Relaxed structures: YPd9In2

In YPd9In2, one Pd atom in 18 (site 4 of 4) was replaced by Ni, Cu or Ag. All runs used one cell of 24 atoms, in which the atoms and the lattice relaxed.

YPd9In2 (P4/mmm), relaxed in r2SCAN:
{"group": "P4/mmm", "cell": {"a": 4.043, "c": 12.037}, "sites": [["In", "2g", 0, 0, 0.3383], ["Pd", "1c", 0.5, 0.5, 0], ["Pd", "2e", 0, 0.5, 0.5], ["Pd", "2h", 0.5, 0.5, 0.3346], ["Pd", "4i", 0, 0.5, 0.1732], ["Y", "1a", 0, 0, 0]]}

YPd9In2 (P4/mmm), relaxed in PBEsol:
{"group": "P4/mmm", "cell": {"a": 4.012, "c": 11.933}, "sites": [["In", "2g", 0, 0, 0.3378], ["Pd", "1c", 0.5, 0.5, 0], ["Pd", "2e", 0, 0.5, 0.5], ["Pd", "2h", 0.5, 0.5, 0.3349], ["Pd", "4i", 0, 0.5, 0.1728], ["Y", "1a", 0, 0, 0]]}

Ni substituting for Pd (site 4 of 4) in YPd9In2 (P4/mmm), 1 in 18, spin-polarized, relaxed in r2SCAN:
24
Lattice="-4.0002 4.0596 0 -4.0002 -4.0596 0 4.0002 0 12.0237" pbc="T T T"
Y -4 0.028 0.004
Y -4 4.031 0.004
Pd -5.942 -2.03 0.053
Pd -2.059 -2.03 0.053
Ni -4 -2.03 2.13
Pd -6 0 2.077
Pd -2 0 2.077
Pd -4 2.03 2.091
Pd -2.081 -2.03 3.97
Pd -1.919 2.03 3.97
In -4 0.024 4.058
In 0 -0.024 4.058
Pd -6 0 5.988
Pd -2 0 5.988
Pd -4 2.03 5.975
Pd 0 2.03 6.009
Pd -1.995 -2.03 7.995
In -4 0.003 7.953
In 0 -0.003 7.953
Pd -2.005 2.03 7.995
Pd 0 -2.03 9.968
Pd -2 0 9.952
Pd 2 0 9.952
Pd 0 2.03 9.963

Ni substituting for Pd (site 4 of 4) in YPd9In2 (P4/mmm), 1 in 18, spin-polarized, relaxed in PBEsol:
24
Lattice="-3.9869 4.0092 0 -3.9869 -4.0092 0 3.9869 0 11.9052" pbc="T T T"
Pd -5.945 -2.005 0.043
Pd -2.029 -2.005 0.043
Y -3.987 0.003 0.017
Y 0 -0.003 0.017
Ni -3.987 -2.005 2.095
Pd -5.98 0 2.053
Pd -1.993 0 2.053
Pd -3.987 2.005 2.063
Pd -2.046 -2.005 3.944
Pd -1.941 2.005 3.944
In -3.987 -0.001 4
In 0 0.001 4
Pd -5.98 0 5.932
Pd -1.993 0 5.932
Pd -3.987 2.005 5.916
Pd 0 2.005 5.953
Pd -1.99 -2.005 7.915
In -3.987 0.003 7.881
In 0 -0.003 7.881
Pd -1.997 2.005 7.915
Pd 0 -2.005 9.863
Pd -1.993 0 9.861
Pd 1.993 0 9.861
Pd 0 2.005 9.869

Cu substituting for Pd (site 4 of 4) in YPd9In2 (P4/mmm), 1 in 18, relaxed in r2SCAN:
24
Lattice="-3.9882 4.052 0 -3.9882 -4.052 0 3.9882 0 12.1003" pbc="T T T"
Pd -5.922 -2.026 0.049
Pd -2.054 -2.026 0.049
Cu -3.988 -2.026 2.107
Pd -5.982 0 2.09
Pd -1.994 0 2.09
Pd -3.988 2.026 2.101
Pd -2.075 -2.026 4.001
Pd -1.914 2.026 4.001
In -3.988 0.031 4.098
In 0 -0.031 4.098
Pd -5.982 0 6.033
Pd -1.994 0 6.033
Pd -3.988 2.026 6.021
Pd 0 2.026 6.061
Pd -1.984 -2.026 8.049
In -3.988 0.003 8.005
In 0 -0.003 8.005
Pd -2.004 2.026 8.049
Pd 0 -2.026 10.033
Pd -1.994 0 10.016
Pd 1.994 0 10.016
Pd 0 2.026 10.019
Y 0 0.041 12.09
Y 0 4.011 12.09

Cu substituting for Pd (site 4 of 4) in YPd9In2 (P4/mmm), 1 in 18, relaxed in PBEsol:
24
Lattice="-3.9691 4.0126 0 -3.9691 -4.0126 0 3.9691 0 11.9851" pbc="T T T"
Pd -5.904 -2.006 0.042
Pd -2.034 -2.006 0.042
Cu -3.969 -2.006 2.082
Pd -5.954 0 2.065
Pd -1.985 0 2.065
Pd -3.969 2.006 2.074
Pd -2.051 -2.006 3.972
Pd -1.918 2.006 3.972
In -3.969 0.026 4.05
In 0 -0.026 4.05
Pd -5.954 0 5.977
Pd -1.985 0 5.977
Pd -3.969 2.006 5.97
Pd 0 2.006 6
In -3.969 0.003 7.936
In 0 -0.003 7.936
Pd -1.978 -2.006 7.97
Pd -1.992 2.006 7.97
Pd 0 -2.006 9.937
Pd -1.985 0 9.926
Pd 1.985 0 9.926
Pd 0 2.006 9.925
Y 0 0.033 11.979
Y 0 3.98 11.979

Ag substituting for Pd (site 4 of 4) in YPd9In2 (P4/mmm), 1 in 18, relaxed in r2SCAN:
24
Lattice="-4.0093 4.064 0 -4.0093 -4.064 0 4.0093 0 12.1522" pbc="T T T"
Ag -4.009 -2.032 2.102
Pd -6.014 0 2.103
Pd -2.005 0 2.103
Pd -4.009 2.032 2.092
Pd -2.024 -2.032 4.072
Pd -1.985 2.032 4.072
In -4.009 0.049 4.155
In 0 -0.049 4.155
Pd 0 -2.032 6.1
Pd -2.005 0 6.084
Pd 2.005 0 6.084
Pd 0 2.032 6.077
In -4.009 -0.001 8.042
In 0 0.001 8.042
Pd -2.003 -2.032 8.084
Pd -2.006 2.032 8.084
Pd -2.005 0 10.04
Pd 2.005 0 10.04
Pd 0 2.032 10.036
Pd 0 -2.032 10.059
Pd -1.971 -2.032 12.145
Pd 1.971 -2.032 12.145
Y 0 0.055 12.106
Y 0 4.009 12.106

Ag substituting for Pd (site 4 of 4) in YPd9In2 (P4/mmm), 1 in 18, relaxed in PBEsol:
24
Lattice="-3.9873 4.0267 0 -3.9873 -4.0267 0 3.9873 0 12.0302" pbc="T T T"
Ag -3.987 -2.013 2.076
Pd -5.981 0 2.077
Pd -1.994 0 2.077
Pd -3.987 2.013 2.069
Pd -2.009 -2.013 4.036
Pd -1.979 2.013 4.036
In -3.987 0.042 4.1
In 0 -0.042 4.1
Pd 0 -2.013 6.038
Pd -1.994 0 6.023
Pd 1.994 0 6.023
Pd 0 2.013 6.017
Pd -1.992 -2.013 8
In -3.987 -0.001 7.968
In 0 0.001 7.968
Pd -1.995 2.013 8
Pd -1.994 0 9.946
Pd 1.994 0 9.946
Pd 0 2.013 9.938
Pd 0 -2.013 9.96
Pd -1.968 -2.013 12.023
Pd 1.968 -2.013 12.023
Y 0 0.048 11.991
Y 0 3.979 11.991
